Relaxed structures: Y5Si3C

A uniaxial stress strained Y5Si3C along [1-100]. Positive strain is tensile. Indices refer to the conventional cell of the ordered crystal (P63/mcm). The atoms and the rest of the lattice relaxed, so that the only stress is the imposed one.

Y5Si3C (P63/mcm), unstable to distortion according to a learned potential, relaxed in PBE:
{"group": "P6_3/mcm", "cell": {"a": 8.463, "c": 6.414}, "sites": [["C", "2b", 0, 0, 0], ["Si", "6g", 0, 0.4094, 0.25], ["Y", "4d", "1/3", "2/3", 0], ["Y", "6g", 0, 0.2232, 0.75]]}

Y5Si3C (P63/mcm), +1.2% uniaxial strain along [1-100], relaxed in PBE:
{"group": "Cmcm", "cell": {"a": 14.834, "b": 8.431, "c": 6.397}, "sites": [["C", "4a", 0, 0, 0], ["Si", "4c", 0, 0.411, 0.25], ["Si", "8g", 0.204, 0.2038, 0.75], ["Y", "4c", 0, 0.2228, 0.75], ["Y", "8e", 0.1678, 0.5, 0], ["Y", "8g", 0.1115, 0.1116, 0.25]]}

Y5Si3C (P63/mcm), +2.4% uniaxial strain along [1-100], relaxed in PBE:
{"group": "Cmcm", "cell": {"a": 15.01, "b": 8.401, "c": 6.381}, "sites": [["C", "4a", 0, 0, 0], ["Si", "4c", 0, 0.4126, 0.25], ["Si", "8g", 0.2034, 0.203, 0.75], ["Y", "4c", 0, 0.2224, 0.75], ["Y", "8e", 0.169, 0.5, 0], ["Y", "8g", 0.1113, 0.1117, 0.25]]}

Y5Si3C (P63/mcm), +3.6% uniaxial strain along [1-100], relaxed in PBE:
{"group": "Cmcm", "cell": {"a": 15.186, "b": 8.375, "c": 6.369}, "sites": [["C", "4a", 0, 0, 0], ["Si", "4c", 0, 0.4142, 0.25], ["Si", "8g", 0.2029, 0.2022, 0.75], ["Y", "4c", 0, 0.2221, 0.75], ["Y", "8e", 0.1703, 0.5, 0], ["Y", "8g", 0.1111, 0.1116, 0.25]]}

Y5Si3C (P63/mcm), +3.6% uniaxial strain along [1-100], other dimensions held, relaxed in PBE:
{"group": "Cmcm", "cell": {"a": 15.186, "b": 8.463, "c": 6.414}, "sites": [["C", "4a", 0, 0, 0], ["Si", "4c", 0, 0.4137, 0.25], ["Si", "8g", 0.2032, 0.2027, 0.75], ["Y", "4c", 0, 0.2212, 0.75], ["Y", "8e", 0.1698, 0.5, 0], ["Y", "8g", 0.1106, 0.1111, 0.25]]}
